Orthorhombic Co2InAg3Al4 from first principles

Co2InAg3Al4 was modelled from CoAg2Cu2 (I4/mmm; itself made from Cu by substitution) by replacing 25% of the Ag by In in an ordered pattern, then replacing Cu by Al.

How was it computed?
Our DFT code relaxed the cell in r2SCAN, with our DFT code's soft PAW datasets, plane waves to 500 eV, Gaussian smearing of 0.1 eV. That geometry also served for the hybrid HSE06 (our DFT code) and the hybrid HISS (our DFT code). A copy was also relaxed with PBEsol (our DFT code).

Computing times, on virtual CPUs of a shared AMD EPYC server
Method | k-points | One run
r2SCAN (our DFT code) | 8×8×8 | 3.8 min on 2 CPUs
r2SCAN (VASP) | 8×8×8 | not given
PBEsol (our DFT code) | 8×8×8 | 2.3 min on 2 CPUs
r2SCAN+rVV10 (our DFT code) | 8×8×8 | 1.9 min on 2 CPUs
HSE06 (our DFT code) | 8×8×8 | 7.9 min on 16 CPUs
HISS (our DFT code) | 8×8×8 | 3.6 min on 16 CPUs
PBEsol+DMFT (w2dynamics) | 8×8×8 | not given
One run is the wall time to compute the 10-atom cell from scratch, at fixed geometry with those k-points, plus any analysis of its bands, orbitals and charges, which differs between methods. DMFT's k-points and times are for primitive cells, which can have fewer atoms, and one run covers its bands and all the iterations of its loop.

r2SCAN tends to overstate a metal's moments. HSE06 tends to make a metal's bands too wide and its moments too large, so a GGA is often nearer to measurement. HISS tends to make a metal's bands too wide and its moments too large, so a GGA is often nearer to measurement. HISS is a doubly range-separated hybrid on PBE, with exact exchange only at middle range. The density of states is a broadened average over interpolated bands, and can be 20% or more from the value at the Fermi level itself. The spins were started parallel, and another order may lie lower.

Where are the atoms?
The crystal is orthorhombic (Amm2). Its primitive cell in POSCAR format:
Co2InAg3Al4
1.0
2.8849 2.8849 0
2.8863 -2.8863 0
-1.4424 -1.4424 -9.0432
Co Al In Ag
2 4 1 3
Direct
0.4956 0 0.9913
0.9991 0.5 0.9981
0.5735 0.5 0.147
0.0736 0 0.1471
0.9218 0 0.8437
0.4212 0.5 0.8425
0.6989 0 0.3978
0.1839 0.5 0.3679
0.815 0.5 0.63
0.3173 0 0.6346

What does the calculation predict?
Method | Formation energy (eV/atom) | Spin moment per atom (μB) | Volume per atom (Å³) | Density of states at E_F (states/eV per atom)
r2SCAN | −0.211 | 0.13 | 15.06 | 0.27
HSE06 | n/a | 0.14 | n/a | 0.21
PBEsol | −0.260 | 0.08 | 14.81 | 0.37
HISS | n/a | 0.20 | n/a | 0.23

It has no band gap in r2SCAN. It has none in HSE06 or HISS either. The machine-learned potential SevenNet-l3i5 has no result, as it relaxes the crystal to another structure. Dynamical mean-field theory (PBEsol+DMFT in w2dynamics; U = 7.3 eV and J = 0.88 eV on Co d) describes the paramagnet at 600 K. Such results depend on U and J. The paramagnet is a Fermi liquid. It has a mass enhancement of 1.4 and no large unscreened d moment.